Relaxed structures: TaW2Mo2C5

Shear strain was applied to TaW2Mo2C5 between [1-100] and [0001]. The strain is the decrease of the right angle between them, in hundredths of a radian. Only the atoms relaxed in the strained cells.

TaW2Mo2C5 (P3m1), relaxed in PBE:
{"group": "P3m1", "cell": {"a": 2.941, "c": 14.246}, "sites": [["C", "1c", "2/3", "1/3", 0.0006], ["C", "1c", "2/3", "1/3", 0.198], ["C", "1c", "2/3", "1/3", 0.3937], ["C", "1c", "2/3", "1/3", 0.6052], ["C", "1c", "2/3", "1/3", 0.8023], ["Mo", "1a", 0, 0, 0.1001], ["Mo", "1a", 0, 0, 0.298], ["Ta", "1a", 0, 0, 0.4993], ["W", "1a", 0, 0, 0.7015], ["W", "1a", 0, 0, 0.9013]]}

TaW2Mo2C5 (P3m1), +1.5% shear strain between [1-100] and [0001], relaxed in PBE:
{"group": "Cm", "cell": {"a": 5.095, "b": 2.941, "c": 14.247, "beta": 90.86}, "sites": [["C", "2a", 0.3312, 0, 0.6052], ["C", "2a", 0.3327, 0, 0.8023], ["C", "2a", 0.334, 0, 0.0006], ["C", "2a", 0.3344, 0, 0.198], ["C", "2a", 0.3347, 0, 0.3937], ["Mo", "2a", 0.0008, 0, 0.1001], ["Mo", "2a", 0.001, 0, 0.298], ["Ta", "2a", 0.4992, 0.5, 0.4993], ["W", "2a", 0, 0, 0.9013], ["W", "2a", 0.4987, 0.5, 0.7015]]}

TaW2Mo2C5 (P3m1), +3% shear strain between [1-100] and [0001], relaxed in PBE:
{"group": "Cm", "cell": {"a": 5.095, "b": 2.941, "c": 14.248, "beta": 91.72}, "sites": [["C", "2a", 0.329, 0, 0.6052], ["C", "2a", 0.332, 0, 0.8023], ["C", "2a", 0.3348, 0, 0.0006], ["C", "2a", 0.3357, 0, 0.198], ["C", "2a", 0.3362, 0, 0.3936], ["Mo", "2a", 0.0017, 0, 0.1001], ["Mo", "2a", 0.002, 0, 0.298], ["Ta", "2a", 0.498, 0.5, 0.4993], ["W", "2a", 0.4973, 0.5, 0.7015], ["W", "2a", 0.5, 0.5, 0.9013]]}

TaW2Mo2C5 (P3m1), +4.5% shear strain between [1-100] and [0001], relaxed in PBE:
{"group": "Cm", "cell": {"a": 5.096, "b": 2.941, "c": 14.25, "beta": 92.58}, "sites": [["C", "2a", 0.3267, 0, 0.6053], ["C", "2a", 0.3314, 0, 0.8023], ["C", "2a", 0.3358, 0, 0.0006], ["C", "2a", 0.3372, 0, 0.198], ["C", "2a", 0.3379, 0, 0.3936], ["Mo", "2a", 0.0025, 0, 0.1001], ["Mo", "2a", 0.003, 0, 0.298], ["Ta", "2a", 0.4965, 0.5, 0.4994], ["W", "2a", 0.4957, 0.5, 0.7015], ["W", "2a", 0.4999, 0.5, 0.9013]]}
